Mo4Co3Pt3 (P3m1)

This crystal was modelled from Mo4Ru3Ni3 (P3m1; itself made from Ru by substitution) by replacing Ru by Co, then replacing Ni by Pt.

The geometry is from r2SCAN (VASP, 500 eV cutoff) under symmetry constraints. Values from PBEsol (VASP) and the machine-learned potential MACE-MPA-0 follow a separate relaxation.

Computing times, on virtual CPUs of a shared Intel Xeon server
Method | k-points | One run
r2SCAN (VASP) | 14×14×2 | 10 min on 16 CPUs
PBEsol (VASP) | 14×14×2 | 2.9 min on 12 CPUs
MACE-MPA-0 | n/a | under 1 s on 1 CPU
One run is the wall time to compute the 10-atom cell from scratch, at fixed geometry with those k-points, plus any analysis of its bands, orbitals and charges, which differs between methods.

A machine-learned potential finds that this structure, once disturbed, distorts and gains at least 11 meV per atom. r2SCAN tends to overstate a metal's moments. The density of states is a broadened average over interpolated bands, and can be 20% or more from the value at the Fermi level itself. The spins were started parallel, and another order may lie lower.

The crystal is trigonal (P3m1). Its primitive cell in POSCAR format:
Mo4Co3Pt3
1.0
2.731 0 0
-1.3655 2.3651 0
0 0 22.2345
Pt Mo Co
3 4 3
Direct
0.6667 0.3333 0.245
0 0 0.7595
0 0 0.9537
0.6667 0.3333 0.0561
0.6667 0.3333 0.435
0 0 0.5467
0.6667 0.3333 0.6574
0 0 0.1486
0 0 0.3415
0.6667 0.3333 0.8564

Property | Method and value
Formation energy (eV/atom) | r2SCAN gives 0.097, PBEsol gives 0.084, MACE-MPA-0 gives 0.059
Spin moment per atom (μB) | r2SCAN gives 0.51, PBEsol gives 0.42
Volume per atom (Å³) | r2SCAN gives 14.36, PBEsol gives 13.93, MACE-MPA-0 gives 14.33
Density of states at E_F (states/eV per atom) | r2SCAN gives 0.80, PBEsol gives 1.05

It has no band gap in r2SCAN, and the states at the Fermi level are mainly Mo d, Co d and Pt d. r2SCAN in the program GPAW has no result, as it didn't converge within the allowed steps.

At 0 K, MACE-MPA-0 finds it unstable, with imaginary vibration at the zone centre (down to 55i cm⁻¹). In r2SCAN it is unstable against its elements.